Relaxed structures: Li4Au3Cu3Ge2

Biaxial strain was applied to Li4Au3Cu3Ge2 in the (010) plane. Positive strain is tensile. Indices refer to the conventional cell of the ordered crystal (Cm). The atoms and the rest of the lattice relaxed, so that the only stress is the imposed one.

Li4Au3Cu3Ge2 (Cm), +1.2% biaxial strain in the (010) plane, relaxed in PBE (GPAW):
{"group": "Cm", "cell": {"a": 8.729, "b": 5.406, "c": 9.261, "beta": 110.69}, "sites": [["Au", "2a", 0.2631, 0, 0.2374], ["Au", "4b", 0.2513, 0.2496, 0.5155], ["Cu", "2a", 0.2397, 0.5, 0.7606], ["Cu", "4b", 0.2475, 0.2531, 0.9887], ["Ge", "2a", 0.4969, 0.5, 0.9875], ["Ge", "2a", 0.499, 0, 0.5077], ["Li", "2a", 0.0585, 0, 0.6914], ["Li", "2a", 0.0598, 0.5, 0.1785], ["Li", "2a", 0.44, 0, 0.817], ["Li", "2a", 0.4455, 0.5, 0.3116]]}

Li4Au3Cu3Ge2 (Cm), +2.4% biaxial strain in the (010) plane, relaxed in PBE (GPAW):
{"group": "Cm", "cell": {"a": 8.832, "b": 5.36, "c": 9.371, "beta": 110.69}, "sites": [["Au", "2a", 0.2631, 0, 0.2372], ["Au", "4b", 0.2522, 0.2496, 0.5165], ["Cu", "2a", 0.2401, 0.5, 0.761], ["Cu", "4b", 0.247, 0.2525, 0.9883], ["Ge", "2a", 0.4967, 0.5, 0.9883], ["Ge", "2a", 0.4988, 0, 0.5062], ["Li", "2a", 0.0574, 0.5, 0.1761], ["Li", "2a", 0.0586, 0, 0.6915], ["Li", "2a", 0.4406, 0, 0.817], ["Li", "2a", 0.4462, 0.5, 0.3131]]}

Li4Au3Cu3Ge2 (Cm), +3.6% biaxial strain in the (010) plane, relaxed in PBE (GPAW):
{"group": "Cm", "cell": {"a": 8.936, "b": 5.319, "c": 9.48, "beta": 110.69}, "sites": [["Au", "2a", 0.2634, 0, 0.237], ["Au", "4b", 0.2529, 0.2496, 0.5178], ["Cu", "2a", 0.2409, 0.5, 0.7615], ["Cu", "4b", 0.2465, 0.252, 0.9879], ["Ge", "2a", 0.4966, 0.5, 0.9891], ["Ge", "2a", 0.4984, 0, 0.5047], ["Li", "2a", 0.0551, 0.5, 0.1734], ["Li", "2a", 0.0587, 0, 0.6914], ["Li", "2a", 0.4411, 0, 0.817], ["Li", "2a", 0.4469, 0.5, 0.3143]]}

Li4Au3Cu3Ge2 (Cm), +3.6% biaxial strain in the (010) plane, other dimensions held, relaxed in PBE (GPAW):
{"group": "Cm", "cell": {"a": 8.936, "b": 5.455, "c": 9.48, "beta": 110.69}, "sites": [["Au", "2a", 0.2633, 0, 0.2365], ["Au", "4b", 0.2523, 0.2495, 0.5181], ["Cu", "2a", 0.2413, 0.5, 0.7614], ["Cu", "4b", 0.2467, 0.2533, 0.9882], ["Ge", "2a", 0.4971, 0.5, 0.9889], ["Ge", "2a", 0.4978, 0, 0.5045], ["Li", "2a", 0.0551, 0.5, 0.1755], ["Li", "2a", 0.0573, 0, 0.6903], ["Li", "2a", 0.4411, 0, 0.8154], ["Li", "2a", 0.4487, 0.5, 0.315]]}
